AgScMnCl6 (P312)

AgScMnCl6 was derived from KScCoCl6 (P312) by replacing Co by Mn, then replacing K by Ag.

Our DFT code relaxed the cell in HSE06, with our DFT code's soft PAW datasets, plane waves to 420 eV, Gaussian smearing of 0.02 eV, and energies, forces and stresses corrected to twice the k-points along each axis by r2SCAN's change. That geometry also served for PBEsol+SOC (VASP). A copy was also relaxed with r2SCAN (our DFT code).

Computing times, on virtual CPUs of a shared Intel Xeon server
Method | k-points | One run
HSE06 (our DFT code) | 3×3×3 | 2.9 min on 2 CPUs
r2SCAN (our DFT code) | 5×5×4 | 2.7 min on 1 CPU
PBEsol+SOC (VASP) | 5×5×4 | not given
TASK (VASP) | 5×5×4 | not given
r2SCAN+rVV10 (our DFT code) | 5×5×4 | 86 s on 1 CPU
revPBE0 (our DFT code) | 3×3×3 | 2.1 min on 2 CPUs
HSE06+BSE (VASP) | 4×4×4 | not given
PBEsol+DMFT (w2dynamics) | 6×6×6 | not given
One run is the wall time to compute the 9-atom cell from scratch, at fixed geometry with those k-points, plus any analysis of its bands, orbitals and charges, which differs between methods. Semilocal runs correct the energies, forces and stresses of HSE06 (our DFT code) and revPBE0 (our DFT code) for a coarse k-mesh, and a single run's time leaves them out. The time of a method with +BSE in its name includes its semilocal bands and screening, but not the run whose gap it borrows. DMFT's k-points and times are for primitive cells, which can have fewer atoms, and one run covers its bands and all the iterations of its loop.

The formation energy's elemental references include antiferromagnetic fcc Mn. The HSE06 k-mesh is coarse, which can put its gap about 0.05 eV off. Bulk AgScMnCl6 was computed with parallel spins. At its relaxed geometry under PBEsol, the lower of two antiparallel starts ends within 15 meV per magnetic atom, so the true order is left open.

data_AgScMnCl6
_symmetry_space_group_name_H-M 'P312'
_symmetry_Int_Tables_number 149
_cell_length_a 6.464
_cell_length_b 6.464
_cell_length_c 6.096
_cell_angle_alpha 90
_cell_angle_beta 90
_cell_angle_gamma 120
loop_
_atom_site_label
_atom_site_fract_x
_atom_site_fract_y
_atom_site_fract_z
Cl1 0.6462 0.0056 0.268
Ag1 0 0 0
Sc1 0.6667 0.3333 0.5
Mn1 0.3333 0.6667 0.5

Property | HSE06 | r2SCAN | PBEsol+SOC
Band gap (eV) | 3.95 | 2.47 | 1.80
Formation energy (eV/atom) | −1.712 | −1.778 | n/a
Spin moment per atom (μB) | 0.56 | 0.56 | 0.56
Volume per atom (Å³) | 24.51 | 23.73 | n/a
Harmonic-mean hole mass (m_e) | n/a | 1.21 | n/a
Highest TO phonon at Γ (cm⁻¹) | 298 | 297 | n/a

Dynamical mean-field theory (PBEsol+DMFT in w2dynamics; U = 6.8 eV and J = 0.76 eV on Mn d; a static U of 4 eV on Cl p) describes the paramagnet at 600 K. Such results depend on U and J, and a gap is typically 0.6 eV off. The paramagnet is an insulator, whose states are 10% Mn d just below the gap and 0% just above. It has a gap of about 2.7 eV and unscreened d moments of up to 4.9 μB. Excitons were added by the Bethe-Salpeter equation (HSE06+BSE, in VASP), on r2SCAN bands moved rigidly to the gap of HSE06. In tests, such excitons' binding energies lay 10 to 90% above those of published calculations. The ions are held still. In a polar crystal their screening weakens the real binding, at times severalfold if it is well under 1 eV. In a magnet the binding energy is rough, and excitons that flip a spin are left out. The equation's k-mesh and limited bands can put its refractive index 5% off, or 10% near the absorption edge. HSE06's gap is often 1 to 3 eV too narrow in a wide-gap crystal, and about 1 eV in a thin film, which puts the excitons too low by as much, and an index up to 15% too high. In HSE06+BSE, the lowest direct exciton's binding energy is 0.97 eV, the lowest bright exciton's energy is 3.25 eV and the mean refractive index at 589 nm is 1.96. The binding energy counts from the smallest direct gap, and that exciton is bright.

At 0 K, HSE06 finds no imaginary vibration at the zone centre, though the machine-learned potential MACE-MPA-0 finds almost no stiffness against one strain.